Relaxed structures: Li3Al2GaO6

Films of Li3Al2GaO6 with (010) faces were cut to different thicknesses. Each has the bulk's composition, and bare surfaces. Indices refer to the conventional cell of the ordered crystal (C2/m). On the hexagonal axes of the simpler crystal in which Al and Ga aren't told apart, (010) is of the type {11-20}. The in-plane lattice was held at the bulk's, and all atoms relaxed.

The (010) surface of Li3Al2GaO6 (C2/m), 4.3 Å film, relaxed in PBEsol (Quantum ESPRESSO):
12
Lattice="5.0338 -0.0005 0 -1.6062 4.6544 0 0 0 15.9302" pbc="T T F"
O 1.142 1.064 6.504
O 2.286 3.59 6.504
Li -0.803 2.327 6.613
Al 2.517 0 6.711
Li 0 0 7.965
O 3.353 1.157 7.965
Ga 1.714 2.327 7.965
O 0.075 3.497 7.965
Al 2.517 0 9.22
Li -0.803 2.327 9.317
O 1.142 1.064 9.426
O 2.286 3.59 9.426

The (010) surface of Li3Al2GaO6 (C2/m), 8.5 Å film, relaxed in PBEsol (Quantum ESPRESSO):
24
Lattice="5.0338 -0.0005 0 -1.6062 4.6544 0 0 0 20.1933" pbc="T T F"
O 1.123 1.043 6.487
O 2.305 3.611 6.487
Li -0.803 2.327 6.668
Al 2.517 0 6.789
Li 0 0 7.846
Ga 1.714 2.327 7.816
O 3.312 1.132 7.987
O 0.115 3.522 7.987
O 1.025 1.174 9.399
Li -0.803 2.327 9.435
O 2.402 3.48 9.399
Al 2.517 0 9.472
Al 1.714 2.327 10.722
Li 0 0 10.759
O 3.205 1.153 10.794
O 0.222 3.501 10.794
O 0.918 1.194 12.207
O 2.509 3.459 12.207
Li -0.803 2.327 12.348
Ga 2.517 0 12.377
Al 1.714 2.327 13.405
Li 0 0 13.525
O 3.108 1.284 13.706
O 0.32 3.37 13.706

The (010) surface of Li3Al2GaO6 (C2/m), 12.8 Å film, relaxed in PBEsol (Quantum ESPRESSO):
36
Lattice="5.0338 -0.0005 0 -1.6062 4.6544 0 0 0 24.4564" pbc="T T F"
O 1.123 1.048 6.489
O 2.305 3.606 6.489
Li -0.803 2.327 6.66
Al 2.517 0 6.775
Li 0 0 7.84
Ga 1.714 2.327 7.834
O 3.316 1.128 7.977
O 0.112 3.526 7.977
Al 2.517 0 9.438
O 1.036 1.181 9.41
Li -0.803 2.327 9.41
O 2.392 3.473 9.41
Li 0 0 10.777
O 3.24 1.145 10.77
Al 1.714 2.327 10.787
O 0.188 3.509 10.77
Ga 2.517 0 12.228
O 0.981 1.257 12.228
Li -0.803 2.327 12.228
O 2.446 3.397 12.228
Li 0 0 13.68
O 3.24 1.145 13.687
Al 1.714 2.327 13.669
O 0.188 3.509 13.687
Al 2.517 0 15.018
O 1.036 1.181 15.046
Li -0.803 2.327 15.047
O 2.392 3.473 15.046
O 3.316 1.128 16.479
O 0.112 3.526 16.479
Li 0 0 16.616
Ga 1.714 2.327 16.623
Al 2.517 0 17.682
Li -0.803 2.327 17.797
O 1.123 1.048 17.968
O 2.305 3.606 17.968
